Relaxed structures: ZrNbMo2Cr4C4

Hydrostatic pressure was applied to ZrNbMo2Cr4C4. The atoms and the lattice relaxed at each pressure.

ZrNbMo2Cr4C4 (I4mm), relaxed in r2SCAN+SOC:
{"group": "I4mm", "cell": {"a": 4.413, "c": 14.176}, "sites": [["C", "2a", 0, 0, 0.0774], ["C", "2a", 0, 0, 0.5794], ["C", "4b", 0, 0.5, 0.4235], ["Cr", "2a", 0, 0, 0.2113], ["Cr", "2a", 0, 0, 0.7123], ["Cr", "4b", 0, 0.5, 0.2856], ["Mo", "4b", 0, 0.5, 0.0772], ["Nb", "2a", 0, 0, 0.925], ["Zr", "2a", 0, 0, 0.4219]]}

ZrNbMo2Cr4C4 (I4mm), at 2.5 GPa, relaxed in r2SCAN:
{"group": "I4mm", "cell": {"a": 4.4, "c": 14.134}, "sites": [["C", "2a", 0, 0, 0.0774], ["C", "2a", 0, 0, 0.5793], ["C", "4b", 0, 0.5, 0.4236], ["Cr", "2a", 0, 0, 0.2114], ["Cr", "2a", 0, 0, 0.7125], ["Cr", "4b", 0, 0.5, 0.2855], ["Mo", "4b", 0, 0.5, 0.0773], ["Nb", "2a", 0, 0, 0.9247], ["Zr", "2a", 0, 0, 0.4217]]}

ZrNbMo2Cr4C4 (I4mm), at 2.5 GPa, relaxed in PBEsol:
{"group": "I4mm", "cell": {"a": 4.367, "c": 14.069}, "sites": [["C", "2a", 0, 0, 0.0773], ["C", "2a", 0, 0, 0.5791], ["C", "4b", 0, 0.5, 0.4239], ["Cr", "2a", 0, 0, 0.2117], ["Cr", "2a", 0, 0, 0.7127], ["Cr", "4b", 0, 0.5, 0.2857], ["Mo", "4b", 0, 0.5, 0.0769], ["Nb", "2a", 0, 0, 0.9246], ["Zr", "2a", 0, 0, 0.4217]]}

ZrNbMo2Cr4C4 (I4mm), at 2.5 GPa, relaxed in r2SCAN+SOC:
{"group": "I4mm", "cell": {"a": 4.4, "c": 14.13}, "sites": [["C", "2a", 0, 0, 0.0773], ["C", "2a", 0, 0, 0.5793], ["C", "4b", 0, 0.5, 0.4236], ["Cr", "2a", 0, 0, 0.2114], ["Cr", "2a", 0, 0, 0.7125], ["Cr", "4b", 0, 0.5, 0.2856], ["Mo", "4b", 0, 0.5, 0.0774], ["Nb", "2a", 0, 0, 0.9247], ["Zr", "2a", 0, 0, 0.4217]]}

ZrNbMo2Cr4C4 (I4mm), at 2.5 GPa, relaxed in HSE06:
{"group": "I4mm", "cell": {"a": 4.377, "c": 13.996}, "sites": [["C", "2a", 0, 0, 0.0778], ["C", "2a", 0, 0, 0.58], ["C", "4b", 0, 0.5, 0.4228], ["Cr", "2a", 0, 0, 0.2118], ["Cr", "2a", 0, 0, 0.7128], ["Cr", "4b", 0, 0.5, 0.2855], ["Mo", "4b", 0, 0.5, 0.0767], ["Nb", "2a", 0, 0, 0.9253], ["Zr", "2a", 0, 0, 0.4221]]}

ZrNbMo2Cr4C4 (I4mm), at 2.5 GPa, relaxed in HISS:
{"group": "I4mm", "cell": {"a": 4.378, "c": 13.885}, "sites": [["C", "2a", 0, 0, 0.0782], ["C", "2a", 0, 0, 0.5807], ["C", "4b", 0, 0.5, 0.4216], ["Cr", "2a", 0, 0, 0.2117], ["Cr", "2a", 0, 0, 0.7128], ["Cr", "4b", 0, 0.5, 0.2859], ["Mo", "4b", 0, 0.5, 0.0767], ["Nb", "2a", 0, 0, 0.9255], ["Zr", "2a", 0, 0, 0.4228]]}

ZrNbMo2Cr4C4 (I4mm), at 5 GPa, relaxed in r2SCAN:
{"group": "I4mm", "cell": {"a": 4.387, "c": 14.09}, "sites": [["C", "2a", 0, 0, 0.0772], ["C", "2a", 0, 0, 0.5792], ["C", "4b", 0, 0.5, 0.4237], ["Cr", "2a", 0, 0, 0.2115], ["Cr", "2a", 0, 0, 0.7125], ["Cr", "4b", 0, 0.5, 0.2855], ["Mo", "4b", 0, 0.5, 0.0776], ["Nb", "2a", 0, 0, 0.9245], ["Zr", "2a", 0, 0, 0.4215]]}

ZrNbMo2Cr4C4 (I4mm), at 5 GPa, relaxed in PBEsol:
{"group": "I4mm", "cell": {"a": 4.355, "c": 14.025}, "sites": [["C", "2a", 0, 0, 0.0772], ["C", "2a", 0, 0, 0.579], ["C", "4b", 0, 0.5, 0.4239], ["Cr", "2a", 0, 0, 0.2117], ["Cr", "2a", 0, 0, 0.7128], ["Cr", "4b", 0, 0.5, 0.2856], ["Mo", "4b", 0, 0.5, 0.0771], ["Nb", "2a", 0, 0, 0.9244], ["Zr", "2a", 0, 0, 0.4215]]}

ZrNbMo2Cr4C4 (I4mm), at 5 GPa, relaxed in r2SCAN+SOC:
{"group": "I4mm", "cell": {"a": 4.388, "c": 14.087}, "sites": [["C", "2a", 0, 0, 0.0773], ["C", "2a", 0, 0, 0.5792], ["C", "4b", 0, 0.5, 0.4237], ["Cr", "2a", 0, 0, 0.2115], ["Cr", "2a", 0, 0, 0.7126], ["Cr", "4b", 0, 0.5, 0.2855], ["Mo", "4b", 0, 0.5, 0.0776], ["Nb", "2a", 0, 0, 0.9245], ["Zr", "2a", 0, 0, 0.4215]]}

ZrNbMo2Cr4C4 (I4mm), at 5 GPa, relaxed in HSE06:
{"group": "I4mm", "cell": {"a": 4.365, "c": 13.957}, "sites": [["C", "2a", 0, 0, 0.0778], ["C", "2a", 0, 0, 0.5799], ["C", "4b", 0, 0.5, 0.4229], ["Cr", "2a", 0, 0, 0.212], ["Cr", "2a", 0, 0, 0.7129], ["Cr", "4b", 0, 0.5, 0.2854], ["Mo", "4b", 0, 0.5, 0.0768], ["Nb", "2a", 0, 0, 0.9251], ["Zr", "2a", 0, 0, 0.422]]}

ZrNbMo2Cr4C4 (I4mm), at 5 GPa, relaxed in HISS:
{"group": "I4mm", "cell": {"a": 4.365, "c": 13.849}, "sites": [["C", "2a", 0, 0, 0.0781], ["C", "2a", 0, 0, 0.5806], ["C", "4b", 0, 0.5, 0.4218], ["Cr", "2a", 0, 0, 0.2118], ["Cr", "2a", 0, 0, 0.7129], ["Cr", "4b", 0, 0.5, 0.2858], ["Mo", "4b", 0, 0.5, 0.0768], ["Nb", "2a", 0, 0, 0.9253], ["Zr", "2a", 0, 0, 0.4226]]}

ZrNbMo2Cr4C4 (I4mm), at 7.5 GPa, relaxed in r2SCAN:
{"group": "I4mm", "cell": {"a": 4.375, "c": 14.048}, "sites": [["C", "2a", 0, 0, 0.0772], ["C", "2a", 0, 0, 0.5791], ["C", "4b", 0, 0.5, 0.4237], ["Cr", "2a", 0, 0, 0.2116], ["Cr", "2a", 0, 0, 0.7126], ["Cr", "4b", 0, 0.5, 0.2854], ["Mo", "4b", 0, 0.5, 0.0778], ["Nb", "2a", 0, 0, 0.9242], ["Zr", "2a", 0, 0, 0.4213]]}

ZrNbMo2Cr4C4 (I4mm), at 7.5 GPa, relaxed in PBEsol:
{"group": "I4mm", "cell": {"a": 4.344, "c": 13.984}, "sites": [["C", "2a", 0, 0, 0.0772], ["C", "2a", 0, 0, 0.5789], ["C", "4b", 0, 0.5, 0.424], ["Cr", "2a", 0, 0, 0.2118], ["Cr", "2a", 0, 0, 0.7129], ["Cr", "4b", 0, 0.5, 0.2856], ["Mo", "4b", 0, 0.5, 0.0773], ["Nb", "2a", 0, 0, 0.9241], ["Zr", "2a", 0, 0, 0.4213]]}

ZrNbMo2Cr4C4 (I4mm), at 7.5 GPa, relaxed in r2SCAN+SOC:
{"group": "I4mm", "cell": {"a": 4.376, "c": 14.045}, "sites": [["C", "2a", 0, 0, 0.0772], ["C", "2a", 0, 0, 0.5791], ["C", "4b", 0, 0.5, 0.4237], ["Cr", "2a", 0, 0, 0.2116], ["Cr", "2a", 0, 0, 0.7127], ["Cr", "4b", 0, 0.5, 0.2854], ["Mo", "4b", 0, 0.5, 0.0778], ["Nb", "2a", 0, 0, 0.9243], ["Zr", "2a", 0, 0, 0.4213]]}

ZrNbMo2Cr4C4 (I4mm), at 7.5 GPa, relaxed in HSE06:
{"group": "I4mm", "cell": {"a": 4.354, "c": 13.919}, "sites": [["C", "2a", 0, 0, 0.0778], ["C", "2a", 0, 0, 0.5798], ["C", "4b", 0, 0.5, 0.4229], ["Cr", "2a", 0, 0, 0.2121], ["Cr", "2a", 0, 0, 0.713], ["Cr", "4b", 0, 0.5, 0.2854], ["Mo", "4b", 0, 0.5, 0.077], ["Nb", "2a", 0, 0, 0.925], ["Zr", "2a", 0, 0, 0.4218]]}

ZrNbMo2Cr4C4 (I4mm), at 7.5 GPa, relaxed in HISS:
{"group": "I4mm", "cell": {"a": 4.353, "c": 13.815}, "sites": [["C", "2a", 0, 0, 0.078], ["C", "2a", 0, 0, 0.5805], ["C", "4b", 0, 0.5, 0.4219], ["Cr", "2a", 0, 0, 0.2119], ["Cr", "2a", 0, 0, 0.713], ["Cr", "4b", 0, 0.5, 0.2857], ["Mo", "4b", 0, 0.5, 0.077], ["Nb", "2a", 0, 0, 0.9251], ["Zr", "2a", 0, 0, 0.4224]]}
